Relaxed structures: Eu4As2O

Superlattices of Eu4As2O and Ca4As2O were built with (110) interfaces. Each has n planes of Eu and then n of Ca, and n was varied. Each stands free: its atoms and lattice relaxed, so the two kinds of layer share one in-plane lattice. The two pure crystals are given unstrained, in the same structure.

Eu4As2O (I4/mmm), spin-polarized, relaxed in PBEsol (our DFT code):
{"group": "I4/mmm", "cell": {"a": 4.653, "c": 15.639}, "sites": [["As", "4e", 0, 0, 0.3651], ["Eu", "4c", 0, 0.5, 0], ["Eu", "4e", 0, 0, 0.1727], ["O", "2a", 0, 0, 0]]}

Eu4As2O (I4/mmm), spin-polarized, relaxed in r2SCAN (VASP):
{"group": "I4/mmm", "cell": {"a": 4.727, "c": 15.886}, "sites": [["As", "4e", 0, 0, 0.3648], ["Eu", "4c", 0, 0.5, 0], ["Eu", "4e", 0, 0, 0.1728], ["O", "2a", 0, 0, 0]]}

Eu4As2O (I4/mmm), spin-polarized, relaxed in HSE06 (our DFT code):
{"group": "I4/mmm", "cell": {"a": 4.802, "c": 16.182}, "sites": [["As", "4e", 0, 0, 0.3644], ["Eu", "4c", 0, 0.5, 0], ["Eu", "4e", 0, 0, 0.1732], ["O", "2a", 0, 0, 0]]}

Eu4As2O (I4/mmm), spin-polarized, relaxed in HSE12s (our DFT code):
{"group": "I4/mmm", "cell": {"a": 4.82, "c": 16.252}, "sites": [["As", "4e", 0, 0, 0.3642], ["Eu", "4c", 0, 0.5, 0], ["Eu", "4e", 0, 0, 0.1729], ["O", "2a", 0, 0, 0]]}

Ca2Eu2As2O (I4/mmm), 1 + 1 superlattice, spin-polarized, relaxed in HSE06 (our DFT code):
{"group": "I4/mmm", "cell": {"a": 4.594, "c": 16.084}, "sites": [["As", "4e", 0, 0, 0.367], ["Ca", "4c", 0, 0.5, 0], ["Eu", "4e", 0, 0, 0.1708], ["O", "2a", 0, 0, 0]]}

Ca2Eu2As2O (I4/mmm), 1 + 1 superlattice, spin-polarized, relaxed in HSE12s (our DFT code):
{"group": "I4/mmm", "cell": {"a": 4.596, "c": 16.123}, "sites": [["As", "4e", 0, 0, 0.3675], ["Ca", "4c", 0, 0.5, 0], ["Eu", "4e", 0, 0, 0.1704], ["O", "2a", 0, 0, 0]]}

Ca2Eu2As2O (Cmm2), 2 + 2 superlattice, spin-polarized, relaxed in HSE06 (our DFT code):
{"group": "Cmm2", "cell": {"a": 6.594, "b": 15.853, "c": 6.628}, "sites": [["As", "4e", 0, 0.1384, 0.5019], ["As", "4e", 0, 0.3657, 0.9927], ["Ca", "4d", 0.2498, 0.5, 0.7494], ["Ca", "4e", 0, 0.3277, 0.5123], ["Eu", "4d", 0.2498, 0.5, 0.2497], ["Eu", "4e", 0, 0.1731, 0.9948], ["O", "2a", 0, 0, 0.9837], ["O", "2b", 0, 0.5, 0.5145]]}

Ca2Eu2As2O (Cmm2), 2 + 2 superlattice, spin-polarized, relaxed in HSE12s (our DFT code):
{"group": "Cmm2", "cell": {"a": 6.6, "b": 15.883, "c": 6.638}, "sites": [["As", "4e", 0, 0.1387, 0.4977], ["As", "4e", 0, 0.3658, 0.0084], ["Ca", "4d", 0.2498, 0.5, 0.2506], ["Ca", "4e", 0, 0.3281, 0.4864], ["Eu", "4d", 0.2498, 0.5, 0.7503], ["Eu", "4e", 0, 0.1729, 0.0057], ["O", "2a", 0, 0, 0.0175], ["O", "2b", 0, 0.5, 0.4844]]}

Ca4As2O (I4/mmm), relaxed in PBEsol (our DFT code):
{"group": "I4/mmm", "cell": {"a": 4.499, "c": 15.267}, "sites": [["As", "4e", 0, 0, 0.363], ["Ca", "4c", 0, 0.5, 0], ["Ca", "4e", 0, 0, 0.1712], ["O", "2a", 0, 0, 0]]}

Ca4As2O (I4/mmm), relaxed in HSE12s (our DFT code):
{"group": "I4/mmm", "cell": {"a": 4.533, "c": 15.436}, "sites": [["As", "4e", 0, 0, 0.363], ["Ca", "4c", 0, 0.5, 0], ["Ca", "4e", 0, 0, 0.1711], ["O", "2a", 0, 0, 0]]}
